Relaxed structures: TiNi5

In TiNi5, every Ti atom was replaced by Sc, Zr or Hf. Each began in the structure of TiNi5, and the atoms and the lattice relaxed within its symmetry.

ScNi5 (Cmmm), spin-polarized, relaxed in PBEsol:
{"group": "Cmmm", "cell": {"a": 3.596, "b": 10.765, "c": 3.59}, "sites": [["Ni", "2c", 0, 0.5, 0.5], ["Ni", "4i", 0, 0.3276, 0], ["Ni", "4j", 0, 0.1752, 0.5], ["Sc", "2a", 0, 0, 0]]}

ScNi5 (Cmmm), spin-polarized, relaxed in HISS (doubtful):
{"group": "Cmmm", "cell": {"a": 3.822, "b": 10.667, "c": 3.746}, "sites": [["Ni", "2c", 0, 0.5, 0.5], ["Ni", "4i", 0, 0.3235, 0], ["Ni", "4j", 0, 0.1735, 0.5], ["Sc", "2a", 0, 0, 0]]}

ScNi5 (Cmmm), spin-polarized, relaxed in HSE06 (doubtful):
{"group": "Cmmm", "cell": {"a": 3.694, "b": 10.714, "c": 3.72}, "sites": [["Ni", "2c", 0, 0.5, 0.5], ["Ni", "4i", 0, 0.3261, 0], ["Ni", "4j", 0, 0.1735, 0.5], ["Sc", "2a", 0, 0, 0]]}

ZrNi5 (Cmmm), relaxed in r2SCAN:
{"group": "Cmmm", "cell": {"a": 3.666, "b": 10.713, "c": 3.677}, "sites": [["Ni", "2c", 0, 0.5, 0.5], ["Ni", "4i", 0, 0.3274, 0], ["Ni", "4j", 0, 0.1758, 0.5], ["Zr", "2a", 0, 0, 0]]}

ZrNi5 (Cmmm), relaxed in PBEsol:
{"group": "Cmmm", "cell": {"a": 3.649, "b": 10.688, "c": 3.656}, "sites": [["Ni", "2c", 0, 0.5, 0.5], ["Ni", "4i", 0, 0.3278, 0], ["Ni", "4j", 0, 0.1753, 0.5], ["Zr", "2a", 0, 0, 0]]}

ZrNi5 (Cmmm), relaxed in HSE06:
{"group": "Cmmm", "cell": {"a": 3.676, "b": 10.658, "c": 3.674}, "sites": [["Ni", "2c", 0, 0.5, 0.5], ["Ni", "4i", 0, 0.3289, 0], ["Ni", "4j", 0, 0.1742, 0.5], ["Zr", "2a", 0, 0, 0]]}

HfNi5 (Cmmm), relaxed in HSE06:
{"group": "Cmmm", "cell": {"a": 3.67, "b": 10.648, "c": 3.661}, "sites": [["Hf", "2a", 0, 0, 0], ["Ni", "2c", 0, 0.5, 0.5], ["Ni", "4i", 0, 0.329, 0], ["Ni", "4j", 0, 0.1736, 0.5]]}

ZrNi5 (Cmmm), held on the lattice of TiNi5, relaxed in r2SCAN:
{"group": "Cmmm", "cell": {"a": 3.53, "b": 10.563, "c": 3.562}, "sites": [["Ni", "2c", 0, 0.5, 0.5], ["Ni", "4i", 0, 0.3276, 0], ["Ni", "4j", 0, 0.1751, 0.5], ["Zr", "2a", 0, 0, 0]]}

ZrNi5 (Cmmm), held on the lattice of TiNi5, relaxed in PBEsol:
{"group": "Cmmm", "cell": {"a": 3.521, "b": 10.529, "c": 3.549}, "sites": [["Ni", "2c", 0, 0.5, 0.5], ["Ni", "4i", 0, 0.3279, 0], ["Ni", "4j", 0, 0.1746, 0.5], ["Zr", "2a", 0, 0, 0]]}

ZrNi5 (Cmmm), held on the lattice of TiNi5, relaxed in HSE06:
{"group": "Cmmm", "cell": {"a": 3.552, "b": 10.463, "c": 3.569}, "sites": [["Ni", "2c", 0, 0.5, 0.5], ["Ni", "4i", 0, 0.3287, 0], ["Ni", "4j", 0, 0.174, 0.5], ["Zr", "2a", 0, 0, 0]]}
